Relaxed structures: PS2

In PS2, every S atom was replaced by O or Se. Each began in the structure of PS2, and the atoms and the lattice relaxed within its symmetry.

PS2 (C2), relaxed in r2SCAN+D3(BJ) (our DFT code):
{"group": "C2", "cell": {"a": 13.699, "b": 4.237, "c": 11.543, "beta": 124.43}, "sites": [["P", "4c", 0.1379, 0.1212, 0.4518], ["P", "4c", 0.1847, 0.9109, 0.0493], ["S", "4c", 0.0277, 0.1925, 0.9333], ["S", "4c", 0.0912, 0.4018, 0.5677], ["S", "4c", 0.171, 0.7422, 0.8668], ["S", "4c", 0.201, 0.4536, 0.3665]]}

PS2 (C2), relaxed in rVV10 (our DFT code):
{"group": "C2", "cell": {"a": 13.911, "b": 4.233, "c": 11.52, "beta": 124.48}, "sites": [["P", "4c", 0.1368, 0.1074, 0.4503], ["P", "4c", 0.1844, 0.9126, 0.051], ["S", "4c", 0.0287, 0.2081, 0.9333], ["S", "4c", 0.0912, 0.4006, 0.5682], ["S", "4c", 0.1698, 0.7484, 0.8638], ["S", "4c", 0.2011, 0.4452, 0.3633]]}

PS2 (C2), relaxed in optB88-vdW (VASP):
{"group": "C2", "cell": {"a": 13.861, "b": 4.179, "c": 11.272, "beta": 122.54}, "sites": [["P", "4c", 0.138, 0.0755, 0.4508], ["P", "4c", 0.1825, 0.9396, 0.051], ["S", "4c", 0.0309, 0.2392, 0.9334], ["S", "4c", 0.0889, 0.3732, 0.5683], ["S", "4c", 0.1742, 0.7779, 0.8641], ["S", "4c", 0.205, 0.417, 0.3635]]}

PS2 (C2), relaxed in optPBE-vdW (VASP):
{"group": "C2", "cell": {"a": 13.838, "b": 4.314, "c": 11.538, "beta": 121.95}, "sites": [["P", "4c", 0.1399, 0.0899, 0.4535], ["P", "4c", 0.1822, 0.9394, 0.0482], ["S", "4c", 0.0301, 0.2235, 0.9338], ["S", "4c", 0.0882, 0.372, 0.5678], ["S", "4c", 0.1768, 0.7721, 0.8687], ["S", "4c", 0.2055, 0.4254, 0.3682]]}

PS2 (C2), relaxed in r2SCAN+D4 (our DFT code):
{"group": "C2", "cell": {"a": 13.696, "b": 4.264, "c": 11.569, "beta": 124.1}, "sites": [["P", "4c", 0.1385, 0.1205, 0.4524], ["P", "4c", 0.1845, 0.9143, 0.0488], ["S", "4c", 0.0278, 0.1931, 0.9334], ["S", "4c", 0.0908, 0.3983, 0.5677], ["S", "4c", 0.172, 0.7443, 0.8678], ["S", "4c", 0.2016, 0.4518, 0.3674]]}

PS2 (C2), relaxed in vdW-DF-cx (SIESTA) (doubtful: it relaxed to a cell whose proportions differ from the given one's by over 8%):
{"group": "C2", "cell": {"a": 14.033, "b": 3.864, "c": 10.955, "beta": 123.53}, "sites": [["P", "4c", 0.1332, 0.0314, 0.4433], ["P", "4c", 0.183, 0.9338, 0.0574], ["S", "4c", 0.0329, 0.2812, 0.9333], ["S", "4c", 0.0899, 0.379, 0.5666], ["S", "4c", 0.1699, 0.7972, 0.8561], ["S", "4c", 0.2049, 0.3997, 0.3555]]}

PO2 (C2), unstable to distortion according to a learned potential, relaxed in r2SCAN+D3(BJ) (our DFT code):
{"group": "C2", "cell": {"a": 10.616, "b": 4.211, "c": 9.587, "beta": 117.62}, "sites": [["O", "4c", 0.0397, 0.2658, 0.9545], ["O", "4c", 0.0778, 0.1842, 0.5469], ["O", "4c", 0.2016, 0.9025, 0.9246], ["O", "4c", 0.2322, 0.3334, 0.4235], ["P", "4c", 0.1396, 0.0304, 0.4293], ["P", "4c", 0.1991, 0.1059, 0.0712]]}

PO2 (C2), unstable to distortion according to a learned potential, relaxed in rVV10 (our DFT code):
{"group": "C2", "cell": {"a": 10.777, "b": 4.213, "c": 9.383, "beta": 117.83}, "sites": [["O", "4c", 0.0399, 0.2434, 0.9522], ["O", "4c", 0.0789, 0.223, 0.5506], ["O", "4c", 0.1982, 0.8659, 0.9187], ["O", "4c", 0.2312, 0.3614, 0.4167], ["P", "4c", 0.1384, 0.0574, 0.4278], ["P", "4c", 0.1984, 0.0712, 0.074]]}

PO2 (C2), unstable to distortion according to a learned potential, relaxed in optPBE-vdW (VASP):
{"group": "C2", "cell": {"a": 10.766, "b": 4.23, "c": 9.687, "beta": 118.4}, "sites": [["O", "4c", 0.0391, 0.2595, 0.9528], ["O", "4c", 0.0796, 0.1982, 0.5491], ["O", "4c", 0.1993, 0.8898, 0.9224], ["O", "4c", 0.2308, 0.3421, 0.421], ["P", "4c", 0.1383, 0.0388, 0.4292], ["P", "4c", 0.1995, 0.0939, 0.0718]]}

PO2 (C2), unstable to distortion according to a learned potential, relaxed in HSE06+D3(BJ) (our DFT code):
{"group": "C2", "cell": {"a": 10.571, "b": 4.222, "c": 9.605, "beta": 117.81}, "sites": [["O", "4c", 0.0386, 0.2629, 0.9552], ["O", "4c", 0.0767, 0.1758, 0.5463], ["O", "4c", 0.2032, 0.9088, 0.926], ["O", "4c", 0.2307, 0.3353, 0.4249], ["P", "4c", 0.1399, 0.0295, 0.4295], ["P", "4c", 0.1998, 0.1101, 0.0711]]}

PO2 (C2), unstable to distortion according to a learned potential, relaxed in vdW-DF-cx (SIESTA) (doubtful: it relaxed to a cell whose proportions differ from the given one's by over 8%):
{"group": "C2", "cell": {"a": 10.75, "b": 3.912, "c": 8.781, "beta": 117.76}, "sites": [["O", "4c", 0.04, 0.2492, 0.9496], ["O", "4c", 0.0787, 0.283, 0.555], ["O", "4c", 0.1906, 0.8261, 0.9013], ["O", "4c", 0.2288, 0.3781, 0.3987], ["P", "4c", 0.1342, 0.0632, 0.4268], ["P", "4c", 0.1923, 0.0228, 0.0763]]}

PSe2 (C2), relaxed in r2SCAN+D3(BJ) (our DFT code):
{"group": "C2", "cell": {"a": 14.834, "b": 4.294, "c": 11.825, "beta": 122.95}, "sites": [["P", "4c", 0.1397, 0.0636, 0.4528], ["P", "4c", 0.1818, 0.9429, 0.0487], ["Se", "4c", 0.0332, 0.2554, 0.9292], ["Se", "4c", 0.0942, 0.3723, 0.5723], ["Se", "4c", 0.1737, 0.7828, 0.8594], ["Se", "4c", 0.203, 0.4054, 0.3586]]}

PSe2 (C2), relaxed in rVV10 (our DFT code):
{"group": "C2", "cell": {"a": 15.189, "b": 4.275, "c": 11.828, "beta": 123.77}, "sites": [["P", "4c", 0.1375, 0.042, 0.4485], ["P", "4c", 0.1823, 0.9456, 0.0512], ["Se", "4c", 0.0348, 0.2793, 0.9293], ["Se", "4c", 0.0953, 0.3715, 0.5708], ["Se", "4c", 0.1706, 0.7925, 0.8541], ["Se", "4c", 0.2026, 0.3914, 0.3538]]}

PSe2 (C2), relaxed in optB88-vdW (VASP):
{"group": "C2", "cell": {"a": 15.133, "b": 4.215, "c": 11.83, "beta": 123.58}, "sites": [["P", "4c", 0.1374, 0.0392, 0.4484], ["P", "4c", 0.1822, 0.9417, 0.0515], ["Se", "4c", 0.0348, 0.2795, 0.9294], ["Se", "4c", 0.0952, 0.3739, 0.5704], ["Se", "4c", 0.171, 0.7943, 0.8548], ["Se", "4c", 0.2031, 0.3937, 0.3543]]}

PSe2 (C2), relaxed in optPBE-vdW (VASP):
{"group": "C2", "cell": {"a": 15.071, "b": 4.35, "c": 12.04, "beta": 121.89}, "sites": [["P", "4c", 0.1403, 0.0469, 0.454], ["P", "4c", 0.1797, 0.9516, 0.0466], ["Se", "4c", 0.0339, 0.272, 0.9288], ["Se", "4c", 0.0934, 0.3637, 0.5719], ["Se", "4c", 0.1764, 0.7958, 0.8601], ["Se", "4c", 0.2046, 0.3923, 0.3594]]}

PSe2 (C2), relaxed in r2SCAN+D4 (our DFT code):
{"group": "C2", "cell": {"a": 14.824, "b": 4.325, "c": 11.874, "beta": 122.57}, "sites": [["P", "4c", 0.1404, 0.0648, 0.4538], ["P", "4c", 0.1813, 0.9451, 0.0477], ["Se", "4c", 0.0331, 0.2541, 0.9291], ["Se", "4c", 0.0938, 0.3701, 0.5725], ["Se", "4c", 0.1749, 0.7834, 0.8606], ["Se", "4c", 0.2035, 0.4047, 0.3598]]}

PSe2 (C2), relaxed in HSE06+D3(BJ) (our DFT code):
{"group": "C2", "cell": {"a": 14.769, "b": 4.094, "c": 11.579, "beta": 124.59}, "sites": [["P", "4c", 0.1364, 0.0558, 0.4472], ["P", "4c", 0.1842, 0.9279, 0.0537], ["Se", "4c", 0.0336, 0.2611, 0.9295], ["Se", "4c", 0.0959, 0.3853, 0.5713], ["Se", "4c", 0.1686, 0.7807, 0.8542], ["Se", "4c", 0.2005, 0.4116, 0.3536]]}

PSe2 (C2), relaxed in vdW-DF-cx (SIESTA) (doubtful: it relaxed to a cell whose proportions differ from the given one's by over 8%):
{"group": "C2", "cell": {"a": 15.309, "b": 3.95, "c": 11.558, "beta": 124.75}, "sites": [["P", "4c", 0.1326, 0.9926, 0.4385], ["P", "4c", 0.1844, 0.9319, 0.059], ["Se", "4c", 0.0363, 0.3158, 0.9291], ["Se", "4c", 0.0962, 0.3778, 0.5668], ["Se", "4c", 0.1679, 0.8208, 0.8483], ["Se", "4c", 0.203, 0.3835, 0.3482]]}
